Relaxed structures: CrTe

Films of CrTe with (11-20) faces were cut to different thicknesses. Each has the bulk's composition, and bare surfaces. The in-plane lattice was held at the bulk's, and all atoms relaxed.

CrTe (P63/mmc), spin-polarized, relaxed in PBEsol (Quantum ESPRESSO):
{"group": "P6_3/mmc", "cell": {"a": 4.051, "c": 5.999}, "sites": [["Cr", "2a", 0, 0, 0], ["Te", "2d", "1/3", "2/3", 0.75]]}

The (11-20) surface of CrTe (P63/mmc), 4.0 Å film, spin-polarized, relaxed in PBEsol (Quantum ESPRESSO):
8
Lattice="5.9988 0 0 0 7.0164 0 0 0 15.0189" pbc="T T F"
Te 1.5 1.754 6.085
Te 4.499 5.262 6.085
Cr 0 0 7.509
Cr 2.999 0 7.509
Cr 0 3.508 7.509
Cr 2.999 3.508 7.509
Te 4.499 1.754 8.934
Te 1.5 5.262 8.934

The (11-20) surface of CrTe (P63/mmc), 6.1 Å film, spin-polarized, relaxed in PBEsol (Quantum ESPRESSO):
12
Lattice="5.9988 0 0 0 7.0164 0 0 0 17.0377" pbc="T T F"
Te 1.5 1.253 6.437
Te 4.499 5.764 6.437
Cr 0 3.508 6.701
Cr 2.999 3.508 6.701
Cr 0 0 8.519
Cr 2.999 0 8.519
Te 4.499 2.231 8.519
Te 1.5 4.785 8.519
Cr 0 3.508 10.336
Cr 2.999 3.508 10.336
Te 1.5 1.253 10.601
Te 4.499 5.764 10.601

The (11-20) surface of CrTe (P63/mmc), 8.1 Å film, spin-polarized, relaxed in PBEsol (Quantum ESPRESSO):
16
Lattice="5.9988 0 0 0 7.0164 0 0 0 19.0566" pbc="T T F"
Te 1.5 1.309 6.322
Te 4.499 5.707 6.322
Cr 0 3.508 6.824
Cr 2.999 3.508 6.824
Cr 0 0 8.284
Cr 2.999 0 8.284
Te 4.499 2.286 8.694
Te 1.5 4.731 8.694
Te 1.5 1.223 10.363
Te 4.499 5.794 10.363
Cr 0 3.508 10.772
Cr 2.999 3.508 10.772
Cr 0 0 12.232
Cr 2.999 0 12.232
Te 4.499 2.199 12.735
Te 1.5 4.817 12.735
